Orthorhombic YCuSnSe3 from first principles

YCuSnSe3 was built from YCuSnS3 (Ama2) by replacing S by Se.

Structure relaxed by PBEsol in our DFT code. Also run on that structure: the hybrid HSE06 (VASP). Relaxed separately: the machine-learned potential SevenNet-l3i5 and r2SCAN (our DFT code).

Computing times, on virtual CPUs of a shared AMD EPYC server
Method | k-points | One run
PBEsol (our DFT code) | 3×7×7 | 90 s on 1 CPU
r2SCAN (our DFT code) | 3×7×7 | 92 s on 1 CPU
HSE06 (VASP) | 1×4×4 | not given
SevenNet-l3i5 | n/a | under 1 s on 1 CPU
One run is the wall time to compute the 12-atom cell from scratch, at fixed geometry with those k-points, plus any analysis of its bands, orbitals and charges, which differs between methods.

The crystal is orthorhombic (Ama2). Its primitive cell in extended XYZ format, in Å:
12
Lattice="10.4011 0 0 0 6.6194 1.9885 0 -6.6194 1.9885" pbc="T T T"
Se 2.6 -5.535 2.075
Se 7.801 5.535 2.075
Se 0.687 -1.908 2.061
Se 9.714 1.908 2.061
Se 4.513 -1.908 2.061
Se 5.888 1.908 2.061
Cu 2.6 -0.407 2.111
Cu 7.801 0.407 2.111
Y 0 0 0.069
Y 5.201 0 0.069
Sn 2.6 3.458 2.277
Sn 7.801 -3.458 2.277

Sn has 3 Se at 2.89 to 2.97 Å.

Property | Method and value
Band gap (eV) | PBEsol gives 0.93, HSE06 gives 1.63, r2SCAN gives 1.50
Formation energy (eV/atom) | PBEsol gives −0.969, SevenNet-l3i5 gives −0.958, r2SCAN gives −1.095
Volume per atom (Å³) | PBEsol gives 22.82, SevenNet-l3i5 gives 24.66, r2SCAN gives 24.64
Mean static permittivity | r2SCAN gives 21.5
Bulk modulus (GPa) | SevenNet-l3i5 gives 32, r2SCAN gives 38
Harmonic-mean electron mass (m_e) | PBEsol gives 0.453
Harmonic-mean hole mass (m_e) | PBEsol gives 0.70, r2SCAN gives 1.11

In PBEsol the gap is indirect; the valence edge is mainly Se p and Cu d; the conduction edge is mainly Sn p and Y d.

At 0 K, PBEsol finds almost no stiffness against one strain, though r2SCAN finds no imaginary vibration at the zone centre.